Relaxed structures: WSeTe

In a sheet of WSeTe, every W atom was replaced by Sn or Re. Each began in the structure of WSeTe, and the atoms and the in-plane lattice relaxed within its symmetry.

A sheet of WSeTe, relaxed in PBEsol (VASP):
6
Lattice="5.8474 0 0 0 3.3867 0 0 0 16.6747" pbc="T T F"
Te 4.979 1.693 6.503
Se 2.037 0 6.679
W 3.938 0 8.337
W 1.13 1.693 8.337
Se 2.037 0 9.996
Te 4.979 1.693 10.172

A sheet of WSeTe, relaxed in RPBE (GPAW):
6
Lattice="5.9873 0 0 0 3.4642 0 0 0 16.6747" pbc="T T F"
Te 5.099 1.732 6.505
Se 2.085 0 6.672
W 4.026 0 8.337
W 1.162 1.732 8.337
Se 2.085 0 10.003
Te 5.099 1.732 10.169

A sheet of WSeTe, relaxed in r2SCAN (GPAW):
6
Lattice="5.9361 0 0 0 3.4344 0 0 0 16.6747" pbc="T T F"
Te 5.055 1.717 6.525
Se 2.068 0 6.693
W 3.993 0 8.337
W 1.151 1.717 8.337
Se 2.068 0 9.982
Te 5.055 1.717 10.15

A sheet of WSeTe, relaxed in PBE (CP2K):
6
Lattice="5.9754 0 0 0 3.4609 0 0 0 16.6747" pbc="T T F"
Te 5.088 1.73 6.498
Se 2.082 0 6.678
W 4.012 0 8.337
W 1.166 1.73 8.337
Se 2.082 0 9.997
Te 5.088 1.73 10.176

A sheet of SnSeTe, unstable to distortion according to a learned potential, relaxed in PBEsol (VASP):
6
Lattice="6.7469 0 0 0 3.7084 0 0 0 16.733" pbc="T T F"
Te 5.777 1.854 6.394
Se 2.355 0 6.627
Sn 4.499 0 8.367
Sn 1.275 1.854 8.367
Se 2.355 0 10.106
Te 5.777 1.854 10.339

A sheet of SnSeTe, unstable to distortion according to a learned potential, relaxed in PBE (CP2K):
6
Lattice="6.9108 0 0 0 3.8633 0 0 0 16.733" pbc="T T F"
Te 5.908 1.932 6.389
Se 2.409 0 6.612
Sn 4.622 0 8.367
Sn 1.317 1.932 8.367
Se 2.409 0 10.121
Te 5.908 1.932 10.344

A sheet of ReSeTe, unstable to distortion according to a learned potential, relaxed in PBEsol (VASP):
6
Lattice="6.1017 0 0 0 3.23 0 0 0 16.6492" pbc="T T F"
Se 2.102 0 6.495
Te 5.267 1.615 6.747
Re 3.766 0 8.325
Re 1.426 1.615 8.325
Te 5.267 1.615 9.902
Se 2.102 0 10.154

A sheet of ReSeTe, unstable to distortion according to a learned potential, relaxed in RPBE (GPAW):
6
Lattice="6.2211 0 0 0 3.3077 0 0 0 16.6492" pbc="T T F"
Se 2.143 0 6.493
Te 5.366 1.654 6.745
Re 3.845 0 8.325
Re 1.458 1.654 8.325
Te 5.366 1.654 9.904
Se 2.143 0 10.157

A sheet of ReSeTe, unstable to distortion according to a learned potential, relaxed in r2SCAN (GPAW):
6
Lattice="6.1669 0 0 0 3.2784 0 0 0 16.6492" pbc="T T F"
Se 2.127 0 6.528
Te 5.316 1.639 6.756
Re 3.823 0 8.325
Re 1.434 1.639 8.325
Te 5.316 1.639 9.893
Se 2.127 0 10.121

A sheet of ReSeTe, unstable to distortion according to a learned potential, relaxed in PBE (CP2K):
6
Lattice="6.1766 0 0 0 3.3157 0 0 0 16.6492" pbc="T T F"
Se 2.126 0 6.487
Te 5.326 1.658 6.725
Re 3.802 0 8.325
Re 1.469 1.658 8.325
Te 5.326 1.658 9.924
Se 2.126 0 10.162

A sheet of ReSeTe, held on the lattice of WSeTe, relaxed in PBEsol (VASP):
6
Lattice="5.848 0 0 0 3.3863 0 0 0 16.6747" pbc="T T F"
Se 1.985 0 6.51
Te 5.041 1.693 6.746
Re 3.638 0 8.337
Re 1.412 1.693 8.337
Te 5.041 1.693 9.929
Se 1.985 0 10.165

A sheet of ReSeTe, held on the lattice of WSeTe, relaxed in PBE (CP2K):
6
Lattice="5.9764 0 0 0 3.4611 0 0 0 16.6747" pbc="T T F"
Se 2.031 0 6.507
Te 5.148 1.731 6.733
Re 3.701 0 8.337
Re 1.462 1.731 8.337
Te 5.148 1.731 9.941
Se 2.031 0 10.168
